Relaxed structures: KTcO4

Hydrostatic pressure was applied to KTcO4. The atoms and the lattice relaxed at each pressure.

KTcO4 (I41/a), relaxed in PBE (our DFT code):
{"group": "I4_1/a", "origin": 2, "cell": {"a": 5.786, "c": 13.101}, "sites": [["K", "4b", 0, 0.25, 0.625], ["O", "16f", 0.1106, 0.0309, 0.2], ["Tc", "4a", 0, 0.25, 0.125]]}

KTcO4 (I41/a), relaxed in LDA (VASP):
{"group": "I4_1/a", "origin": 2, "cell": {"a": 5.502, "c": 12.09}, "sites": [["K", "4a", 0, 0.25, 0.125], ["O", "16f", 0.1309, 0.0308, 0.7055], ["Tc", "4b", 0, 0.25, 0.625]]}

KTcO4 (I41/a), at 3 GPa, relaxed in PBE (our DFT code):
{"group": "I4_1/a", "origin": 2, "cell": {"a": 5.572, "c": 12.564}, "sites": [["K", "4b", 0, 0.25, 0.625], ["O", "16f", 0.1214, 0.0264, 0.203], ["Tc", "4a", 0, 0.25, 0.125]]}

KTcO4 (I41/a), at 3 GPa, relaxed in LDA (VASP):
{"group": "I4_1/a", "origin": 2, "cell": {"a": 5.383, "c": 11.775}, "sites": [["K", "4a", 0, 0.25, 0.125], ["O", "16f", 0.1377, 0.0288, 0.7074], ["Tc", "4b", 0, 0.25, 0.625]]}

KTcO4 (I41/a), at 6 GPa, relaxed in PBE (our DFT code):
{"group": "I4_1/a", "origin": 2, "cell": {"a": 5.449, "c": 12.232}, "sites": [["K", "4b", 0, 0.25, 0.625], ["O", "16f", 0.1286, 0.0243, 0.205], ["Tc", "4a", 0, 0.25, 0.125]]}

KTcO4 (I41/a), at 6 GPa, relaxed in LDA (VASP):
{"group": "I4_1/a", "origin": 2, "cell": {"a": 5.3, "c": 11.539}, "sites": [["K", "4b", 0, 0.25, 0.625], ["O", "16f", 0.1436, 0.028, 0.2089], ["Tc", "4a", 0, 0.25, 0.125]]}

KTcO4 (I41/a), at 6 GPa, relaxed in r2SCAN (our DFT code):
{"group": "I4_1/a", "origin": 2, "cell": {"a": 5.392, "c": 11.955}, "sites": [["K", "4a", 0, 0.25, 0.125], ["O", "16f", 0.1342, 0.0264, 0.7063], ["Tc", "4b", 0, 0.25, 0.625]]}

KTcO4 (I41/a), at 9 GPa, relaxed in PBE (our DFT code):
{"group": "I4_1/a", "origin": 2, "cell": {"a": 5.362, "c": 11.978}, "sites": [["K", "4b", 0, 0.25, 0.625], ["O", "16f", 0.1343, 0.0232, 0.2066], ["Tc", "4a", 0, 0.25, 0.125]]}

KTcO4 (I41/a), at 9 GPa, relaxed in LDA (VASP):
{"group": "I4_1/a", "origin": 2, "cell": {"a": 5.239, "c": 11.342}, "sites": [["K", "4b", 0, 0.25, 0.625], ["O", "16f", 0.1483, 0.0276, 0.2102], ["Tc", "4a", 0, 0.25, 0.125]]}

KTcO4 (I41/a), at 9 GPa, relaxed in r2SCAN (our DFT code):
{"group": "I4_1/a", "origin": 2, "cell": {"a": 5.317, "c": 11.739}, "sites": [["K", "4a", 0, 0.25, 0.125], ["O", "16f", 0.1391, 0.0254, 0.7077], ["Tc", "4b", 0, 0.25, 0.625]]}

KTcO4 (I41/a), at 12 GPa, relaxed in PBE (our DFT code):
{"group": "I4_1/a", "origin": 2, "cell": {"a": 5.296, "c": 11.767}, "sites": [["K", "4a", 0, 0.25, 0.125], ["O", "16f", 0.1391, 0.0227, 0.7079], ["Tc", "4b", 0, 0.25, 0.625]]}

KTcO4 (I41/a), at 12 GPa, relaxed in LDA (VASP):
{"group": "I4_1/a", "origin": 2, "cell": {"a": 5.189, "c": 11.172}, "sites": [["K", "4b", 0, 0.25, 0.625], ["O", "16f", 0.1523, 0.0274, 0.2113], ["Tc", "4a", 0, 0.25, 0.125]]}

KTcO4 (I41/a), at 12 GPa, relaxed in r2SCAN (our DFT code):
{"group": "I4_1/a", "origin": 2, "cell": {"a": 5.259, "c": 11.555}, "sites": [["K", "4b", 0, 0.25, 0.625], ["O", "16f", 0.1433, 0.0249, 0.2088], ["Tc", "4a", 0, 0.25, 0.125]]}
